Magnetic moments of LaV6Sn5 (R-3m)

The starting structure is that of ErNb6Sn5 (R-3m), with Nb replaced by V, and Er replaced by La.

Method
VASP relaxed the atoms and the lattice in PBE, with PBE PAW potentials (V_pv, Sn_d, La), a 520 eV cutoff, Gaussian smearing of 0.1 eV and 5×5×5 k-points along the computed cell's own vectors. The spins are collinear and spin–orbit coupling is left out, so no moment has an orbital part. An atom's moment is the part within a sphere round it, so the atoms' moments needn't add up to the cell's. In a test, a search of spin orders like the one below ended with antiparallel spins for three in four known antiferromagnets, and with parallel ones for seven in eight ferromagnets.

Computing times, on virtual CPUs of a shared Intel Xeon server
Method | k-points | Work | Runs | Total CPU time
PBE (VASP) | 5×5×5 | 1 cell of 24 atoms, relaxed | 4 | 29 h
A total includes any relaxation, mostly from another method's geometry, and further runs for band edges, spin states, other properties or references, whose cells and meshes can differ.

The PBE formation energy is against the pure elements, each relaxed by the same method, and has no fitted corrections. In a test on known compounds, such values lay typically 0.05 eV per atom from measured enthalpies, and over 0.18 in one case of ten. It doesn't show whether the crystal is stable against other compounds.

Structure
The crystal is trigonal (R-3m). Its 24-atom cell in POSCAR format:
LaV6Sn5
1.0
2.8025 4.8541 0
-2.8025 4.8541 0
0 -3.2361 16.7221
V Sn La
12 10 2
Direct
0.3781 0.3781 0.5782
0.822 0.3781 0.5782
0.3781 0.822 0.5782
0.178 0.6219 0.4218
0.6219 0.6219 0.4218
0.6219 0.178 0.4218
0.5551 0.0298 0.14
0.5551 0.5551 0.14
0.0298 0.5551 0.14
0.4449 0.9702 0.86
0.9702 0.4449 0.86
0.4449 0.4449 0.86
0.151 0.151 0.4529
0.849 0.849 0.5471
0.0292 0.0292 0.0875
0.9708 0.9708 0.9125
0.3342 0.3342 0.0026
0.6658 0.6658 0.9974
0.2387 0.2387 0.7161
0.7613 0.7613 0.2839
0.5749 0.5749 0.7248
0.4251 0.4251 0.2752
0.0905 0.0905 0.2715
0.9095 0.9095 0.7285

Spin moments in μB, in the same order of atoms:
PBE: 0.00 0.00 0.00 0.00 0.00 0.00 0.00 0.00 0.00 0.00 0.00 0.00 0.00 0.00 0.00 0.00 0.00 0.00 0.00 0.00 0.00 0.00 0.00 0.00

Results
Property | Method and value
Net spin moment of the 24-atom cell | PBE gives 0.00 μB
Formation energy | PBE gives −0.179 eV/atom
Volume | PBE gives 18.96 Å³ per atom

In PBE the state given has no atom with a moment of 0.1 μB or more, and no gap or one of under 0.1 eV. Its spins started with sizes of 2.5 μB on V. The crystal was first relaxed from a start with parallel spins, and two other patterns of signs were then tried at that geometry. The first state is the one given. The nearest other had antiparallel spins that cancel, and lay within 1 meV per atom of V of it, above or below. So small a difference leaves the true order open. The relaxation kept the symmetry of the atoms and their starting spins. Any distortions of under 0.02 Å were then averaged out.